Computed properties of AgCuF2 (P4/mmm)

This crystal was built from LiCuCl2 (P4/mmm; itself made from LiCl by substitution) by replacing Cl by F, then replacing Li by Ag.

We optimised the atoms and lattice with plane-wave PBE in Quantum ESPRESSO, keeping the symmetry. We then ran r2SCAN+D3(BJ) (VASP) on the result. For comparison we relaxed it with the machine-learned potential SevenNet-l3i5 and PBE+D3(BJ) (VASP).

Computing times, on virtual CPUs of a shared server
Method | k-points | One run
PBE (Quantum ESPRESSO) | 12×12×10 | 2.2 min on 2 CPUs
PBE+D3(BJ) (VASP) | 12×12×10 | not given
r2SCAN+D3(BJ) (VASP) | 12×12×10 | not given
SevenNet-l3i5 | n/a | under 1 s on 1 CPU
One run is the wall time to compute the 4-atom cell from scratch, at fixed geometry with those k-points, plus any analysis of its bands, orbitals and charges, which differs between methods.

A machine-learned potential finds that this structure, once disturbed, distorts and gains at least 203 meV per atom. The density of states is a broadened average over interpolated bands, and can be 20% or more from the value at the Fermi level itself. The orbitals' densities at the program's own Fermi level add up to more than the PBE density of states. Two such values in three are over 10% too low, and some by half. The Fermi velocity is from interpolated bands, which at times puts it 10 to 20% too low.

Formation energy (eV/atom): PBE gives −0.800, SevenNet-l3i5 gives −0.878, PBE+D3(BJ) gives −0.753
Volume per atom (Å³): PBE gives 14.08, SevenNet-l3i5 gives 14.22, PBE+D3(BJ) gives 13.60
Density of states at E_F (states/eV per atom): PBE gives 0.42, r2SCAN+D3(BJ) gives 0.35, PBE+D3(BJ) gives 0.42
Mean Fermi velocity (10⁵ m/s): PBE gives 1.7, r2SCAN+D3(BJ) gives 1.7, PBE+D3(BJ) gives 1.7

It has no band gap in PBE, and the states at the Fermi level are mainly Cu d.

At 0 K, SevenNet-l3i5 finds it unstable, with imaginary vibration at the zone centre (down to 171i cm⁻¹).

The crystal is tetragonal, P4/mmm (No. 123), with a = 3.450 Å, c = 4.733 Å. Its sites are Ag 1a (0, 0, 0); F 1b (0, 0, 1/2), 1c (1/2, 1/2, 0); Cu 1d (1/2, 1/2, 1/2).